Computed properties of W4Co8NiPt3 (I4/mmm)

W4Co8NiPt3 was derived from VCo2Pt (P4/mmm) by replacing V by W, then replacing 25% of the Pt by Ni in an ordered pattern.

Method
We optimised the atoms and lattice with plane-wave r2SCAN in VASP, keeping the symmetry. For comparison we relaxed it with PBEsol (Quantum ESPRESSO) and the machine-learned potential MACE-MPA-0.

Computing times, on virtual CPUs of a shared Intel Xeon server
Method | k-points | One run
r2SCAN (VASP) | 7×7×7 | not given
PBEsol (Quantum ESPRESSO) | 7×7×7 | 5.8 min on 16 CPUs
MACE-MPA-0 | n/a | under 1 s on 1 CPU
One run is the wall time to compute the 16-atom cell from scratch, at fixed geometry with those k-points, plus any analysis of its bands, orbitals and charges, which differs between methods.

The properties listed below are for a state with no moment on Co or Ni. The density of states is a broadened average over interpolated bands, and can be 20% or more from the value at the Fermi level itself.

Structure
data_W4Co8NiPt3
_symmetry_space_group_name_H-M 'I4/mmm'
_symmetry_Int_Tables_number 139
_cell_length_a 7.494
_cell_length_b 7.494
_cell_length_c 7.057
_cell_angle_alpha 90
_cell_angle_beta 90
_cell_angle_gamma 90
loop_
_atom_site_label
_atom_site_fract_x
_atom_site_fract_y
_atom_site_fract_z
W1 0.2422 0.2422 0
Co1 0 0.2457 0.2458
Ni1 0 0 0
Pt1 0 0.5 0
Pt2 0 0 0.5

Properties
Property | r2SCAN | PBEsol | MACE-MPA-0
Formation energy (eV/atom) | 0.078 | −0.077 | −0.058
Volume per atom (Å³) | 12.38 | 12.21 | 12.75
Bulk modulus (GPa) | n/a | n/a | 263
Density of states within 0.4 eV of E_F (states/eV per atom) | 0.95 | 0.98 | n/a

It has no band gap in r2SCAN, and the states at the Fermi level are mainly Co d and W d. The force field EAM has no result, as it relaxes the crystal to another structure.

Stability
At 0 K, MACE-MPA-0 finds no imaginary vibration at the zone centre. In r2SCAN it is unstable against its elements.